Relaxed structures: In2Ga2SSe3

One point defect at a time was put into In2Ga2SSe3: S vacancy; Se-on-S antisite; Ga vacancy (next to 1 Ga and 3 Se). The perfect cell has 32 atoms. Its lattice was held, and the atoms relaxed.

In2Ga2SSe3 (P3m1), relaxed in PBE+D3(BJ) (VASP):
{"group": "P3m1", "cell": {"a": 3.855, "c": 16.19}, "sites": [["Ga", "1c", "2/3", "1/3", 0.0806], ["Ga", "1c", "2/3", "1/3", 0.9291], ["In", "1b", "1/3", "2/3", 0.4119], ["In", "1b", "1/3", "2/3", 0.5837], ["S", "1a", 0, 0, 0.1399], ["Se", "1a", 0, 0, 0.8588], ["Se", "1c", "2/3", "1/3", 0.3265], ["Se", "1c", "2/3", "1/3", 0.6695]]}

A neutral S vacancy in In2Ga2SSe3 (P3m1), 32-atom cell, relaxed in PBE+D3(BJ) (VASP):
{"group": "P3m1", "cell": {"a": 7.71, "c": 16.19}, "sites": [["Ga", "1b", "1/3", "2/3", 0.0679], ["Ga", "1b", "1/3", "2/3", 0.9162], ["Ga", "3d", 0.3259, 0.1629, 0.9159], ["Ga", "3d", 0.332, 0.166, 0.0696], ["In", "1c", "2/3", "1/3", 0.4202], ["In", "1c", "2/3", "1/3", 0.5929], ["In", "3d", 0.1664, 0.3328, 0.5893], ["In", "3d", 0.1666, 0.3332, 0.4174], ["S", "3d", 0.5007, 0.0013, 0.8584], ["Se", "1a", 0, 0, 0.1414], ["Se", "1b", "1/3", "2/3", 0.3318], ["Se", "1b", "1/3", "2/3", 0.6742], ["Se", "3d", 0.0017, 0.5008, 0.1393], ["Se", "3d", 0.33, 0.165, 0.6764], ["Se", "3d", 0.3356, 0.1678, 0.3325]]}

A neutral Se-on-S antisite in In2Ga2SSe3 (P3m1), 32-atom cell, relaxed in PBE+D3(BJ) (VASP):
{"group": "P3m1", "cell": {"a": 7.71, "c": 16.19}, "sites": [["Ga", "1b", "1/3", "2/3", 0.0723], ["Ga", "1b", "1/3", "2/3", 0.9206], ["Ga", "3d", 0.3349, 0.1674, 0.0721], ["Ga", "3d", 0.3395, 0.1697, 0.9208], ["In", "1c", "2/3", "1/3", 0.4146], ["In", "1c", "2/3", "1/3", 0.5861], ["In", "3d", 0.1667, 0.3334, 0.4161], ["In", "3d", 0.1668, 0.3336, 0.5878], ["S", "3d", 0.5003, 0.0005, 0.8609], ["Se", "1a", 0, 0, 0.1412], ["Se", "1a", 0, 0, 0.8524], ["Se", "1b", "1/3", "2/3", 0.3304], ["Se", "1b", "1/3", "2/3", 0.6735], ["Se", "3d", 0.0005, 0.5003, 0.1428], ["Se", "3d", 0.3323, 0.1661, 0.33], ["Se", "3d", 0.335, 0.1675, 0.6725]]}

A neutral Ga vacancy (next to 1 Ga and 3 Se) in In2Ga2SSe3 (P3m1), 32-atom cell, spin-polarized, relaxed in PBE+D3(BJ) (VASP):
{"group": "P3m1", "cell": {"a": 7.71, "c": 16.19}, "sites": [["Ga", "1a", 0, 0, 0.854], ["Ga", "3d", 0.0165, 0.5082, 0.0859], ["Ga", "3d", 0.5053, 0.0106, 0.9313], ["In", "1b", "1/3", "2/3", 0.4156], ["In", "1b", "1/3", "2/3", 0.588], ["In", "3d", 0.3318, 0.1659, 0.415], ["In", "3d", 0.3371, 0.1686, 0.5883], ["S", "1c", "2/3", "1/3", 0.8641], ["S", "3d", 0.1713, 0.3427, 0.8618], ["Se", "1a", 0, 0, 0.3288], ["Se", "1a", 0, 0, 0.6759], ["Se", "1c", "2/3", "1/3", 0.1416], ["Se", "3d", 0.0004, 0.5002, 0.3301], ["Se", "3d", 0.0005, 0.5003, 0.6747], ["Se", "3d", 0.1537, 0.3074, 0.1332]]}
